Computed properties of GeC2Si7 (Cm)

This crystal was derived from Ge3Si7 (Imm2; itself made from Si by substitution) by replacing 66.7% of the Ge by C in an ordered pattern.

How was it computed?
Structure relaxed by PBE in a DFT program. Relaxed separately: the machine-learned potential PET-OMAD-S.

Computing times, on virtual CPUs of a shared Intel Xeon (Granite Rapids) server
Method | k-points | One run
PBE | 8×8×8 | 2.8 min on 1 CPU
PET-OMAD-S | n/a | under 1 s on 1 CPU
One run is the wall time to compute the 10-atom cell from scratch, at fixed geometry with those k-points, plus any analysis of its bands, orbitals and charges, which differs between methods.

The density of states is a broadened average over interpolated bands, and can be 20% or more from the value at the Fermi level itself. The formation energy's elemental references include diamond-cubic C.

Where are the atoms?
The crystal is monoclinic (Cm). Its primitive cell in fractional coordinates:
a, b, c = 3.53, 5.095, 9.47 Å; α, β, γ = 74.79°, 100.74°, 90°
Si 0.3917 0.88 0.7834
Si 0.9091 0.567 0.8183
Si 0.8078 0.3667 0.6157
Si 0.2097 0.0671 0.4194
Si 0.5901 0.6808 0.1802
Si 0.0892 0.3939 0.1783
Si 0.4935 0.0791 0.9871
C 0.3009 0.1755 0.6017
C 0.9999 0.2718 0.9997
Ge 0.7081 0.7681 0.4162

What is known of its stability?
At 0 K, PBE finds no imaginary vibration at the zone centre. In PBE it is unstable against its elements.

What does the calculation predict?
Property | Method and value
Formation energy (eV/atom) | PBE gives 0.176, PET-OMAD-S gives 0.138
Volume per atom (Å³) | PBE gives 16.13, PET-OMAD-S gives 15.72
Bulk modulus (GPa) | PET-OMAD-S gives 116
Density of states within 0.4 eV of E_F (states/eV per atom) | PBE gives 0.09

It has no band gap in PBE.